Relaxed structures: Hg5SnSe4Te2

In Hg5SnSe4Te2, every Hg atom was replaced by Mg, Zn, Ge or Cd. Each began in the structure of Hg5SnSe4Te2, and the atoms and the lattice relaxed within its symmetry.

Hg5SnSe4Te2 (Pmm2), unstable to distortion according to a learned potential, relaxed in r2SCAN (VASP):
{"group": "Pmm2", "cell": {"a": 3.739, "b": 12.235, "c": 6.976}, "sites": [["Hg", "1b", 0, 0.5, 0.533], ["Hg", "2g", 0, 0.1863, 0.5556], ["Hg", "2g", 0, 0.3526, 0.0261], ["Se", "1c", 0.5, 0, 0.7278], ["Se", "1d", 0.5, 0.5, 0.2126], ["Se", "2h", 0.5, 0.3381, 0.7118], ["Sn", "1a", 0, 0, 0.0208], ["Te", "2h", 0.5, 0.167, 0.2094]]}

Hg5SnSe4Te2 (Pmm2), unstable to distortion according to a learned potential, relaxed in PBEsol (VASP):
{"group": "Pmm2", "cell": {"a": 3.708, "b": 11.976, "c": 6.843}, "sites": [["Hg", "1b", 0, 0.5, 0.5351], ["Hg", "2g", 0, 0.1784, 0.5629], ["Hg", "2g", 0, 0.3507, 0.0265], ["Se", "1c", 0.5, 0, 0.7144], ["Se", "1d", 0.5, 0.5, 0.2134], ["Se", "2h", 0.5, 0.3376, 0.7104], ["Sn", "1a", 0, 0, 0.0216], ["Te", "2h", 0.5, 0.17, 0.2078]]}

Mg5SnSe4Te2 (Pmm2), unstable to distortion according to a learned potential, relaxed in PBEsol (VASP):
{"group": "Pmm2", "cell": {"a": 3.594, "b": 11.671, "c": 6.772}, "sites": [["Mg", "1b", 0, 0.5, 0.5336], ["Mg", "2g", 0, 0.1723, 0.5719], ["Mg", "2g", 0, 0.3505, 0.0257], ["Se", "1c", 0.5, 0, 0.6819], ["Se", "1d", 0.5, 0.5, 0.2068], ["Se", "2h", 0.5, 0.3399, 0.7095], ["Sn", "1a", 0, 0, 0.0259], ["Te", "2h", 0.5, 0.1812, 0.2188]]}

Zn5SnSe4Te2 (Pmm2), unstable to distortion according to a learned potential, relaxed in r2SCAN (VASP):
{"group": "Pmm2", "cell": {"a": 3.52, "b": 11.526, "c": 6.59}, "sites": [["Se", "1c", 0.5, 0, 0.7009], ["Se", "1d", 0.5, 0.5, 0.2053], ["Se", "2h", 0.5, 0.34, 0.7089], ["Sn", "1a", 0, 0, 0.029], ["Te", "2h", 0.5, 0.1815, 0.2188], ["Zn", "1b", 0, 0.5, 0.5247], ["Zn", "2g", 0, 0.1864, 0.575], ["Zn", "2g", 0, 0.3592, 0.0175]]}

Zn5SnSe4Te2 (Pmm2), unstable to distortion according to a learned potential, relaxed in PBEsol (VASP):
{"group": "Pmm2", "cell": {"a": 3.488, "b": 11.33, "c": 6.521}, "sites": [["Se", "1c", 0.5, 0, 0.6888], ["Se", "1d", 0.5, 0.5, 0.2091], ["Se", "2h", 0.5, 0.3395, 0.7093], ["Sn", "1a", 0, 0, 0.0252], ["Te", "2h", 0.5, 0.1857, 0.2186], ["Zn", "1b", 0, 0.5, 0.5338], ["Zn", "2g", 0, 0.1811, 0.5777], ["Zn", "2g", 0, 0.3607, 0.016]]}

Ge5SnSe4Te2 (Pmm2), unstable to distortion according to a learned potential, relaxed in PBEsol (VASP):
{"group": "Pmm2", "cell": {"a": 3.754, "b": 11.488, "c": 6.571}, "sites": [["Ge", "1b", 0, 0.5, 0.5409], ["Ge", "2g", 0, 0.1756, 0.5651], ["Ge", "2g", 0, 0.3532, 0.0288], ["Se", "1c", 0.5, 0, 0.6886], ["Se", "1d", 0.5, 0.5, 0.2121], ["Se", "2h", 0.5, 0.3399, 0.7064], ["Sn", "1a", 0, 0, 0.0236], ["Te", "2h", 0.5, 0.182, 0.2171]]}

Cd5SnSe4Te2 (Pmm2), unstable to distortion according to a learned potential, relaxed in r2SCAN (VASP):
{"group": "Pmm2", "cell": {"a": 3.708, "b": 12.023, "c": 6.966}, "sites": [["Cd", "1b", 0, 0.5, 0.529], ["Cd", "2g", 0, 0.1746, 0.5687], ["Cd", "2g", 0, 0.351, 0.022], ["Se", "1c", 0.5, 0, 0.7119], ["Se", "1d", 0.5, 0.5, 0.2077], ["Se", "2h", 0.5, 0.3383, 0.7065], ["Sn", "1a", 0, 0, 0.0324], ["Te", "2h", 0.5, 0.1722, 0.2123]]}

Cd5SnSe4Te2 (Pmm2), unstable to distortion according to a learned potential, relaxed in PBEsol (VASP):
{"group": "Pmm2", "cell": {"a": 3.661, "b": 11.899, "c": 6.888}, "sites": [["Cd", "1b", 0, 0.5, 0.5295], ["Cd", "2g", 0, 0.1747, 0.5705], ["Cd", "2g", 0, 0.3516, 0.0213], ["Se", "1c", 0.5, 0, 0.7116], ["Se", "1d", 0.5, 0.5, 0.2072], ["Se", "2h", 0.5, 0.3385, 0.7051], ["Sn", "1a", 0, 0, 0.0323], ["Te", "2h", 0.5, 0.1728, 0.2129]]}

Cd5SnSe4Te2 (Pmm2), held on the lattice of Hg5SnSe4Te2, relaxed in r2SCAN (VASP):
{"group": "Pmm2", "cell": {"a": 3.739, "b": 12.235, "c": 6.976}, "sites": [["Cd", "1b", 0, 0.5, 0.5288], ["Cd", "2g", 0, 0.1757, 0.5685], ["Cd", "2g", 0, 0.3512, 0.0224], ["Se", "1c", 0.5, 0, 0.7127], ["Se", "1d", 0.5, 0.5, 0.207], ["Se", "2h", 0.5, 0.3383, 0.7068], ["Sn", "1a", 0, 0, 0.032], ["Te", "2h", 0.5, 0.1718, 0.212]]}

Cd5SnSe4Te2 (Pmm2), held on the lattice of Hg5SnSe4Te2, relaxed in PBEsol (VASP):
{"group": "Pmm2", "cell": {"a": 3.708, "b": 11.976, "c": 6.844}, "sites": [["Cd", "1b", 0, 0.5, 0.5302], ["Cd", "2g", 0, 0.1753, 0.5708], ["Cd", "2g", 0, 0.3516, 0.0221], ["Se", "1c", 0.5, 0, 0.7108], ["Se", "1d", 0.5, 0.5, 0.2068], ["Se", "2h", 0.5, 0.3383, 0.7049], ["Sn", "1a", 0, 0, 0.0323], ["Te", "2h", 0.5, 0.1724, 0.2121]]}
